Relaxed structures: ZrTaSiGe

In ZrTaSiGe at 16 GPa, every Zr atom was replaced by V, Nb or Hf. Each began in the structure of ZrTaSiGe, and the atoms and the lattice relaxed at 16 GPa within its symmetry.

ZrTaSiGe (started in Pmm2), at 16 GPa, relaxed in r2SCAN (GPAW):
{"group": "Pmmm", "cell": {"a": 3.666, "b": 4.596, "c": 7.492}, "sites": [["Ge", "2q", 0, 0, 0.2564], ["Si", "2t", 0.5, 0.5, 0.2591], ["Ta", "1d", 0.5, 0, 0.5], ["Ta", "1g", 0, 0.5, 0.5], ["Zr", "1b", 0.5, 0, 0], ["Zr", "1e", 0, 0.5, 0]]}

VTaSiGe (Pmm2), at 16 GPa, relaxed in PBE (VASP):
{"group": "Pmm2", "cell": {"a": 2.974, "b": 7.884, "c": 4.823}, "sites": [["Ge", "2g", 0, 0.2349, 0.4728], ["Si", "2h", 0.5, 0.2358, 0.9734], ["Ta", "1b", 0, 0.5, 0.1267], ["Ta", "1d", 0.5, 0.5, 0.6313], ["V", "1a", 0, 0, 0.121], ["V", "1c", 0.5, 0, 0.6346]]}

NbTaSiGe (Pmm2), at 16 GPa, relaxed in PBE (VASP):
{"group": "Pmm2", "cell": {"a": 3.17, "b": 8.026, "c": 4.81}, "sites": [["Ge", "2g", 0, 0.2491, 0.4836], ["Nb", "1a", 0, 0, 0.1144], ["Nb", "1c", 0.5, 0, 0.6202], ["Si", "2h", 0.5, 0.2494, 0.9825], ["Ta", "1b", 0, 0.5, 0.1166], ["Ta", "1d", 0.5, 0.5, 0.6227]]}

HfTaSiGe (Pmm2), at 16 GPa, relaxed in PBE (VASP):
{"group": "Pmm2", "cell": {"a": 3.667, "b": 7.473, "c": 4.599}, "sites": [["Ge", "2g", 0, 0.2541, 0.5507], ["Hf", "1a", 0, 0, 0.0507], ["Hf", "1c", 0.5, 0, 0.5507], ["Si", "2h", 0.5, 0.2564, 0.0507], ["Ta", "1b", 0, 0.5, 0.0509], ["Ta", "1d", 0.5, 0.5, 0.5509]]}

HfTaSiGe (started in Pmm2), at 16 GPa, relaxed in r2SCAN (GPAW):
{"group": "Pmmm", "cell": {"a": 3.653, "b": 4.593, "c": 7.452}, "sites": [["Ge", "2q", 0, 0, 0.2545], ["Hf", "1b", 0.5, 0, 0], ["Hf", "1e", 0, 0.5, 0], ["Si", "2t", 0.5, 0.5, 0.2566], ["Ta", "1d", 0.5, 0, 0.5], ["Ta", "1g", 0, 0.5, 0.5]]}
